Crystal record: LuMo2Si2 (I4/mmm)

This crystal was built from LuCr2Si2 (I4/mmm) by replacing Cr by Mo.

Structure relaxed by PBEsol in our DFT code. Relaxed separately: the hybrid HSE06 (our DFT code), the machine-learned potential PET-OMat-S and the hybrid HSEsol (our DFT code).

Computing times, on virtual CPUs of a shared Intel Xeon server
Method | k-points | One run
PBEsol (our DFT code) | 10×10×10 | 2.5 min on 1 CPU
r2SCAN (our DFT code) | 10×10×10 | 91 s on 1 CPU
OFR2 (VASP) | 10×10×10 | not given
HSEsol (our DFT code) | 8×8×8 | 1.9 min on 4 CPUs
HSE06 (our DFT code) | 8×8×8 | 75 s on 4 CPUs
PET-OMat-S | n/a | under 1 s on 1 CPU
PBEsol+DMFT (w2dynamics) | 12×12×12 | not given
One run is the wall time to compute the 5-atom cell from scratch, at fixed geometry with those k-points, plus any analysis of its bands, orbitals and charges, which differs between methods. DMFT's k-points and times are for primitive cells, which can have fewer atoms, and one run covers its bands and all the iterations of its loop.

A machine-learned potential finds that this structure, once disturbed, distorts and gains at least 23 meV per atom. HSE06 tends to make a metal's bands too wide and its moments too large, so a GGA is often nearer to measurement. HSEsol tends to make a metal's bands too wide and its moments too large, so a GGA is often nearer to measurement. HSEsol is HSE06's screened hybrid on PBEsol in place of PBE. The density of states is a broadened average over interpolated bands, and can be 20% or more from the value at the Fermi level itself.

The crystal is tetragonal (I4/mmm). Its primitive cell in POSCAR format:
LuMo2Si2
1.0
0 -3.8932 0
-3.8932 0 0
1.9466 -1.9466 -5.5231
Si Mo Lu
2 2 1
Direct
0.3945 0.6055 0.2111
0.6055 0.3945 0.7889
0.75 0.75 0.5
0.25 0.25 0.5
0 0 0

Method | Formation energy (eV/atom) | Volume per atom (Å³) | Density of states at E_F (states/eV per atom) | Highest phonon at Γ (cm⁻¹)
PBEsol | −0.488 | 16.74 | 0.82 | 488
HSE06 | −0.488 | 17.00 | 0.55 | 484
PET-OMat-S | −0.471 | 17.19 | n/a | 468
HSEsol | n/a | 16.68 | 0.56 | 498

It has no band gap in PBEsol, and the states at the Fermi level are mainly Mo d. It has none in HSEsol or HSE06 either. Dynamical mean-field theory (PBEsol+DMFT in w2dynamics; U = 3.2 eV and J = 0.53 eV on Mo d; no 4f states) describes the paramagnet at 600 K. Such results depend on U and J. The paramagnet is a Fermi liquid. It has a mass enhancement of 1.1 and no large unscreened d moment.

At 0 K, PBEsol finds it unstable, with imaginary vibration at the zone centre (down to 116i cm⁻¹).